Crystal record: W3TiSe8 (P-6m2)

W3TiSe8 was built from W3MoSe8 (P3m1) by replacing Mo by Nb, then replacing Nb by Ti.

Structure relaxed by r2SCAN+D3(BJ) in the program VASP. Relaxed separately: rev-vdW-DF2 (VASP).

Computing times, on virtual CPUs of a shared AMD EPYC server
Method | k-points | One run
r2SCAN+D3(BJ) (VASP) | 10×10×1 | not given
r2SCAN+D3(BJ) (GPAW) | 10×10×1 | 1.7 min on 8 CPUs
rev-vdW-DF2 (VASP) | 10×10×1 | not given
r2SCAN (VASP) | 10×10×1 | not given
r2SCAN-L (VASP) | 10×10×1 | not given
HSE06+D3(BJ) (VASP) | 10×10×1 | not given
PBEsol+DMFT (w2dynamics) | 12×12×2 | not given
One run is the wall time to compute the 12-atom cell from scratch, at fixed geometry with those k-points, plus any analysis of its bands, orbitals and charges, which differs between methods. HSE06+D3(BJ) (VASP) takes its exact exchange from every second k-point along each axis. DMFT's k-points and times are for primitive cells, which can have fewer atoms, and one run covers its bands and all the iterations of its loop.

The density of states is a broadened average over interpolated bands, and can be 20% or more from the value at the Fermi level itself.

Property | r2SCAN+D3(BJ) | rev-vdW-DF2
Formation energy (eV/atom) | −0.739 | −0.659
Volume per atom (Å³) | 20.86 | 20.88
Density of states within 0.4 eV of E_F (states/eV per atom) | 0.15 | 0.19

It has no band gap in r2SCAN+D3(BJ), and the states at the Fermi level are mainly Ti d and W d. The tight-binding model GFN1-xTB disagrees on the volume per atom, giving 18.70 Å³. Dynamical mean-field theory (PBEsol+DMFT in w2dynamics; U = 3.7 eV and J = 0.57 eV on Ti d; a static U of 3 eV on Se p) describes the paramagnet at 600 K. Such results depend on U and J, and some true Mott insulators stay metals. The paramagnet is a Fermi liquid. It has a mass enhancement of 1.1 and no large unscreened d moment.

The crystal is hexagonal (P-6m2). Its primitive cell in extended XYZ format, in Å:
12
Lattice="3.3388 0 0 -1.6694 2.8914 0 0 0 25.9255" pbc="T T T"
Se 0 0 4.808
Se 0 0 8.11
Se 0 0 17.787
Se 0 0 21.057
Se 0 1.928 1.621
Se 0 1.928 11.297
Se 0 1.928 14.599
Se 0 1.928 24.245
Ti 0 1.928 19.422
W 0 0 25.897
W 0 0 12.947
W 0 1.928 6.459